Relaxed structures: CaSi2

In CaSi2, one Ca atom in 8 was replaced by Na, Ti or Sr. All runs used one cell of 24 atoms, in which the atoms and the lattice relaxed.

Na substituting for Ca in CaSi2 (R-3m), 1 in 8, relaxed in PBEsol (VASP):
{"group": "R3m", "cell": {"a": 7.682, "c": 30.159}, "sites": [["Ca", "3a", 0, 0, 0.5802], ["Ca", "9b", 0.1671, 0.3342, 0.7531], ["Ca", "9b", 0.1675, 0.3349, 0.9137], ["Na", "3a", 0, 0, 0.418], ["Si", "3a", 0, 0, 0.1539], ["Si", "3a", 0, 0, 0.3176], ["Si", "3a", 0, 0, 0.6821], ["Si", "3a", 0, 0, 0.8479], ["Si", "9b", 0.0003, 0.5001, 0.1532], ["Si", "9b", 0.0007, 0.5004, 0.6822], ["Si", "9b", 0.1668, 0.3337, 0.1807], ["Si", "9b", 0.167, 0.334, 0.6505]]}

Ti substituting for Ca in CaSi2 (R-3m), 1 in 8, spin-polarized, relaxed in PBEsol (VASP):
{"group": "R3m", "cell": {"a": 7.652, "c": 29.116}, "sites": [["Ca", "3a", 0, 0, 0.9188], ["Ca", "9b", 0.1674, 0.3349, 0.4117], ["Ca", "9b", 0.1702, 0.3404, 0.2542], ["Si", "3a", 0, 0, 0.1818], ["Si", "3a", 0, 0, 0.3454], ["Si", "3a", 0, 0, 0.6631], ["Si", "3a", 0, 0, 0.8162], ["Si", "9b", 0.0008, 0.5004, 0.6523], ["Si", "9b", 0.0039, 0.5019, 0.1807], ["Si", "9b", 0.0094, 0.5047, 0.8132], ["Si", "9b", 0.177, 0.354, 0.6844], ["Ti", "3a", 0, 0, 0.0853]]}

Sr substituting for Ca in CaSi2 (R-3m), 1 in 8, relaxed in PBEsol (VASP):
{"group": "R3m", "cell": {"a": 7.727, "c": 30.068}, "sites": [["Ca", "3a", 0, 0, 0.5791], ["Ca", "9b", 0.1669, 0.3338, 0.7533], ["Ca", "9b", 0.1678, 0.3356, 0.9131], ["Si", "3a", 0, 0, 0.153], ["Si", "3a", 0, 0, 0.3169], ["Si", "3a", 0, 0, 0.6824], ["Si", "3a", 0, 0, 0.85], ["Si", "9b", 0.0003, 0.5002, 0.8463], ["Si", "9b", 0.0013, 0.5007, 0.3165], ["Si", "9b", 0.0027, 0.5013, 0.6815], ["Si", "9b", 0.1698, 0.3396, 0.4882], ["Sr", "3a", 0, 0, 0.4218]]}
